Trigonal Ba3CdCrO6 from first principles

The starting structure is that of Sr3CoZnO6 (R-3c), with Co replaced by Cr, Sr replaced by Ba, and Zn replaced by Cd.

VASP relaxed the atoms and the lattice in PBE+U, with PBE PAW potentials (O, Cr_pv, Cd, Ba_sv_GW), a 520 eV cutoff, Gaussian smearing of 0.05 eV, U = 3.7 eV on Cr d and 3×3×3 k-points along the computed cell's own vectors. r2SCAN was run once at that geometry, with no U, from the same starting spins. Its potential for Cr has the 3p shell in the core. The spins are collinear and spin–orbit coupling is left out, so no moment has an orbital part. An atom's moment is the part within a sphere round it, so the atoms' moments needn't add up to the cell's. In a test, such moments on V to Ni lay typically 0.2 to 0.4 μB from measured ordered moments. In a test, a search of spin orders like the one below ended with antiparallel spins for three in four known antiferromagnets, and with parallel ones for seven in eight ferromagnets.

Computing times, on virtual CPUs of a shared server
Method | k-points | Work | Runs | Total CPU time
PBE+U (VASP) | 3×3×3 | 1 cell of 22 atoms, relaxed | 4 | 48 min
r2SCAN (VASP) | 3×3×3 | 1 cell of 22 atoms, fixed geometry | 1 | 24 min
A total includes any relaxation, mostly from another method's geometry, and further runs for band edges, spin states, other properties or references, whose cells and meshes can differ.

The PBE+U formation energy is against the pure elements, each relaxed by the same method but with no U on Cr. It includes the fitted corrections of Wang et al. (2021) that the Materials Project uses: −0.687 eV for each O and −1.999 eV for each Cr. In a test on known compounds, such values lay typically 0.05 eV per atom from measured enthalpies, and over 0.18 in one case of ten. It doesn't show whether the crystal is stable against other compounds.

The crystal is trigonal (R-3c). Its 22-atom cell in JSON:
{"lattice_angstrom": [[5.1193, 2.9557, 3.9142], [-5.1193, 2.9557, 3.9142], [0.0, -5.9113, 3.9142]], "species": ["O", "O", "O", "O", "O", "O", "O", "O", "O", "O", "O", "O", "Cr", "Cr", "Cd", "Cd", "Ba", "Ba", "Ba", "Ba", "Ba", "Ba"], "fractional": [[0.5471, 0.4161, 0.2343], [0.2343, 0.5471, 0.4161], [0.4161, 0.2343, 0.5471], [0.0471, 0.7343, 0.9161], [0.9161, 0.0471, 0.7343], [0.7343, 0.9161, 0.0471], [0.4529, 0.5839, 0.7657], [0.7657, 0.4529, 0.5839], [0.5839, 0.7657, 0.4529], [0.9529, 0.2657, 0.0839], [0.0839, 0.9529, 0.2657], [0.2657, 0.0839, 0.9529], [0.5, 0.5, 0.5], [0.0, 0.0, 0.0], [0.25, 0.25, 0.25], [0.75, 0.75, 0.75], [0.6097, 0.25, 0.8903], [0.8903, 0.6097, 0.25], [0.25, 0.8903, 0.6097], [0.1097, 0.3903, 0.75], [0.75, 0.1097, 0.3903], [0.3903, 0.75, 0.1097]]}

Spin moments in μB, in the same order of atoms:
PBE+U: −0.02 −0.02 −0.02 0.02 0.02 0.02 −0.02 −0.02 −0.02 0.02 0.02 0.02 2.05 −2.05 0.00 0.00 0.00 0.00 0.00 0.00 0.00 0.00
r2SCAN: −0.04 −0.04 −0.04 0.04 0.04 0.04 −0.04 −0.04 −0.04 0.04 0.04 0.04 2.16 −2.16 0.00 0.00 0.00 0.00 0.00 0.00 0.00 0.00

Net spin moment of the 22-atom cell: PBE+U gives 0.00 μB, r2SCAN gives 0.00 μB
Formation energy: PBE+U gives −2.513 eV/atom
Volume: PBE+U gives 16.15 Å³ per atom

In PBE+U the state given has antiparallel spins that cancel, and a gap at the computed k-points. Its spins started with sizes of 4 μB on Cr. The crystal was first relaxed from a start with parallel spins, and one other pattern of signs was then tried at that geometry. That lay 2 meV per atom of Cr below the first state, so it was relaxed in its turn and is the one given. The first had parallel spins, with a net moment of 4.00 μB for this cell. So small a difference leaves the true order open. The relaxation kept the symmetry of the atoms and their starting spins. Any distortions of under 0.02 Å were then averaged out.